Relaxed structures: In8P6AsSb

One point defect at a time was put into In8P6AsSb: P vacancy (site 6 of 6); As interstitial; In interstitial. The perfect cell has 32 atoms. Its lattice was held, and the atoms relaxed.

In8P6AsSb (Pm), relaxed in r2SCAN:
{"group": "Pm", "cell": {"a": 7.364, "b": 4.251, "c": 14.106, "beta": 100.06}, "sites": [["As", "1b", 0.0623, 0.5, 0.6881], ["In", "1a", 0.2549, 0, 0.7498], ["In", "1a", 0.4988, 0, 0.4999], ["In", "1a", 0.7724, 0, 0.2597], ["In", "1a", 0.9983, 0, 0.9993], ["In", "1b", 0.0003, 0.5, 0.5002], ["In", "1b", 0.2346, 0.5, 0.255], ["In", "1b", 0.4964, 0.5, 0.9868], ["In", "1b", 0.7451, 0.5, 0.7496], ["P", "1a", 0.0639, 0, 0.1873], ["P", "1a", 0.3081, 0, 0.9335], ["P", "1a", 0.5625, 0, 0.6869], ["P", "1a", 0.8158, 0, 0.4429], ["P", "1b", 0.3107, 0.5, 0.44], ["P", "1b", 0.8144, 0.5, 0.9349], ["Sb", "1b", 0.5614, 0.5, 0.1861]]}

In8P6AsSb (Pm), relaxed in PBEsol:
{"group": "Pm", "cell": {"a": 7.335, "b": 4.227, "c": 14.049, "beta": 100.03}, "sites": [["As", "1b", 0.0621, 0.5, 0.6881], ["In", "1a", 0.2554, 0, 0.7499], ["In", "1a", 0.4987, 0, 0.5], ["In", "1a", 0.7735, 0, 0.2601], ["In", "1a", 0.9982, 0, 0.9992], ["In", "1b", 0.0004, 0.5, 0.5001], ["In", "1b", 0.2344, 0.5, 0.2554], ["In", "1b", 0.4965, 0.5, 0.9863], ["In", "1b", 0.7448, 0.5, 0.7496], ["P", "1a", 0.064, 0, 0.187], ["P", "1a", 0.3079, 0, 0.9336], ["P", "1a", 0.5625, 0, 0.6868], ["P", "1a", 0.8155, 0, 0.443], ["P", "1b", 0.3108, 0.5, 0.44], ["P", "1b", 0.8145, 0.5, 0.9349], ["Sb", "1b", 0.5608, 0.5, 0.1857]]}

A neutral P vacancy (site 6 of 6) in In8P6AsSb (Pm), 32-atom cell, relaxed in r2SCAN:
31
Lattice="0 -8.5029 0 7.3645 -4.2515 0.0029 -2.4689 4.2515 13.8887" pbc="T T T"
In 3.67 -2.126 0.169
In 3.326 -6.377 0.598
P 1.179 -2.126 0.895
P 4.868 -8.491 0.954
P 4.868 -4.264 0.954
In 1.583 -6.377 3.168
In 4.987 -8.591 3.503
In 4.987 -4.163 3.503
In 1.292 -2.126 3.492
As 6.441 -10.629 4.271
P 2.544 -8.53 4.315
As 6.161 -6.377 4.315
P 2.544 -4.224 4.315
In 2.472 -8.504 6.911
In -1.166 -6.377 6.928
In 2.472 -4.25 6.911
In -1.218 -2.126 6.92
P 3.703 -6.377 7.753
P 0.008 -4.231 7.758
P 3.712 -2.126 7.754
P 0.008 -0.021 7.758
In 3.737 -6.377 10.322
In -0.162 -4.2 10.309
In -0.162 -0.051 10.309
In 3.65 -2.126 10.364
P 4.832 -8.511 11.244
P 4.832 -4.243 11.244
Sb 1.168 -6.377 11.29
Sb 1.109 -2.126 11.596
In 4.756 -4.145 13.827
In 4.756 -0.107 13.827

A neutral P vacancy (site 6 of 6) in In8P6AsSb (Pm), 32-atom cell, relaxed in PBEsol:
31
Lattice="0 -8.454 0 7.335 -4.227 0.0045 -2.4561 4.227 13.8322" pbc="T T T"
In 3.657 -2.113 0.182
In 3.298 -6.34 0.601
P 4.85 -8.434 0.943
P 4.85 -4.247 0.943
P 1.178 -2.114 0.895
In 1.562 -6.34 3.144
In 4.958 -8.544 3.483
In 4.958 -4.137 3.483
In 1.284 -2.113 3.476
As 6.414 -10.567 4.255
P 2.527 -8.477 4.293
As 6.13 -6.34 4.294
P 2.527 -4.204 4.293
In 2.463 -8.454 6.879
In -1.166 -6.34 6.901
In 2.463 -4.227 6.879
In -1.216 -2.114 6.888
P 3.689 -6.34 7.723
P 0.011 -4.206 7.723
P 3.697 -2.114 7.721
P 0.011 -0.021 7.723
In 3.726 -6.34 10.282
In -0.162 -4.169 10.261
In 3.652 -2.113 10.322
In -0.162 -0.058 10.261
P 4.822 -8.458 11.208
P 4.822 -4.223 11.208
Sb 1.166 -6.34 11.252
Sb 1.125 -2.114 11.56
In 4.76 -4.143 13.789
In 4.76 -0.084 13.789

A neutral As interstitial in In8P6AsSb (Pm), 32-atom cell, relaxed in r2SCAN:
33
Lattice="0 -8.5029 0 7.3645 -4.2515 0.0029 -2.4689 4.2515 13.8887" pbc="T T T"
In 3.549 -2.334 0.145
In 3.75 -6.514 0.173
In 7.149 -8.561 0.273
P 1.243 -6.382 0.879
P 4.946 -4.339 0.9
P 1.108 -2.172 0.902
P 4.725 -8.695 1.024
In 1.33 -6.343 3.437
In 4.911 -4.211 3.449
In 4.799 -8.474 3.525
In 1.262 -2.1 3.472
As 6.186 -10.558 4.203
As 6.137 -6.354 4.329
P 2.494 -4.207 4.309
P 2.415 -8.47 4.375
In -1.15 -6.153 6.768
In 2.653 -8.348 6.925
In 2.537 -4.121 6.889
In -1.088 -1.985 6.942
P 0.144 0.24 7.485
P 0.1 -4.117 7.747
P 3.802 -2 7.657
P 3.828 -6.207 7.763
As -0.69 0.565 9.599
In 4.447 -2.117 10.138
In 3.677 -6.493 10.298
In 0.202 -4.191 10.32
Sb 1.05 -6.696 11.15
P 5.137 -8.382 11.256
Sb 1.734 -2.121 11.322
P 4.094 -4.257 11.633
In -0.926 -1.212 11.607
In -2.449 -4.245 13.872

A neutral As interstitial in In8P6AsSb (Pm), 32-atom cell, relaxed in PBEsol:
33
Lattice="0 -8.454 0 7.335 -4.227 0.0045 -2.4561 4.227 13.8322" pbc="T T T"
In 3.546 -2.315 0.141
In 7.141 -8.486 0.237
In 3.734 -6.469 0.159
P 1.244 -6.33 0.879
P 4.929 -4.314 0.899
P 1.116 -2.14 0.891
P 4.727 -8.64 1
In 1.339 -6.301 3.428
In 4.897 -4.186 3.44
In 4.779 -8.426 3.499
In 1.26 -2.086 3.453
As 6.173 -10.494 4.184
As 6.117 -6.323 4.314
P 2.491 -4.175 4.296
P 2.408 -8.422 4.359
In -1.136 -6.129 6.745
In 2.651 -8.299 6.901
In 2.523 -4.095 6.864
In -1.072 -1.981 6.919
P 0.152 0.228 7.466
P 3.795 -1.99 7.625
P 3.821 -6.163 7.718
P 0.103 -4.106 7.731
As -0.719 0.477 9.59
In 4.501 -2.079 10.074
In 3.655 -6.411 10.243
In 0.221 -4.201 10.297
Sb 1.044 -6.728 11.113
P 5.123 -8.294 11.216
Sb 1.755 -2.102 11.251
P 3.933 -4.154 11.57
In -0.992 -1.289 11.638
In -2.438 -4.205 13.817

A neutral In interstitial in In8P6AsSb (Pm), 32-atom cell, relaxed in r2SCAN:
33
Lattice="0 -8.5029 0 7.3645 -4.2515 0.0029 -2.4689 4.2515 13.8887" pbc="T T T"
In 7.256 -8.503 0.114
In 7.342 -4.251 0.08
In 3.703 -10.496 0.301
In 3.703 -6.51 0.301
P 1.174 -6.412 0.947
P 4.907 -4.251 0.931
P 1.174 -2.091 0.947
P 4.95 -8.503 1.116
In 1.261 -6.386 3.511
In 4.83 -4.251 3.489
In 1.261 -2.117 3.511
In 4.87 -8.503 3.648
As 6.135 -10.653 4.326
As 6.135 -6.352 4.326
P 2.442 -8.503 4.362
P 2.423 -4.251 4.361
In 6.104 -10.599 6.914
In 2.51 -8.503 6.918
In 6.104 -6.407 6.914
In 2.457 -4.251 6.947
P -0.001 0 7.507
P -0.027 -4.251 7.722
P 3.692 -6.376 7.764
P 3.692 -2.127 7.764
In -0.055 0 9.97
In -0.25 -4.251 10.246
In 3.862 -6.371 10.311
In 3.862 -2.132 10.311
P 4.844 -8.503 11.336
Sb 1.271 -6.292 11.278
P 4.951 -4.251 11.251
Sb 1.271 -2.211 11.278
In 0.014 0 12.853

A neutral In interstitial in In8P6AsSb (Pm), 32-atom cell, relaxed in PBEsol:
33
Lattice="0 -8.454 0 7.335 -4.227 0.0045 -2.4561 4.227 13.8322" pbc="T T T"
In 7.201 -8.454 0.087
In 7.311 -4.227 0.079
In 3.695 -10.411 0.301
In 3.695 -6.497 0.301
P 1.171 -6.36 0.919
P 4.875 -4.227 0.909
P 1.171 -2.094 0.919
P 4.943 -8.454 1.161
In 1.258 -6.344 3.477
In 4.797 -4.227 3.458
In 1.258 -2.11 3.477
In 4.851 -8.454 3.684
As 6.117 -10.606 4.31
P 2.419 -8.454 4.338
As 6.117 -6.302 4.31
P 2.409 -4.227 4.342
In 6.079 -10.541 6.892
In 2.497 -8.454 6.887
In 6.079 -6.367 6.892
In 2.447 -4.227 6.918
P 0.001 0 7.478
P 3.676 -6.338 7.734
P -0.026 -4.227 7.686
P 3.676 -2.116 7.734
In -0.023 0 9.94
In -0.264 -4.227 10.199
In 3.852 -6.327 10.271
In 3.852 -2.127 10.271
Sb 1.272 -6.24 11.243
P 4.957 -4.227 11.214
Sb 1.272 -2.214 11.243
P 4.813 -8.454 11.294
In 0.032 0 12.828
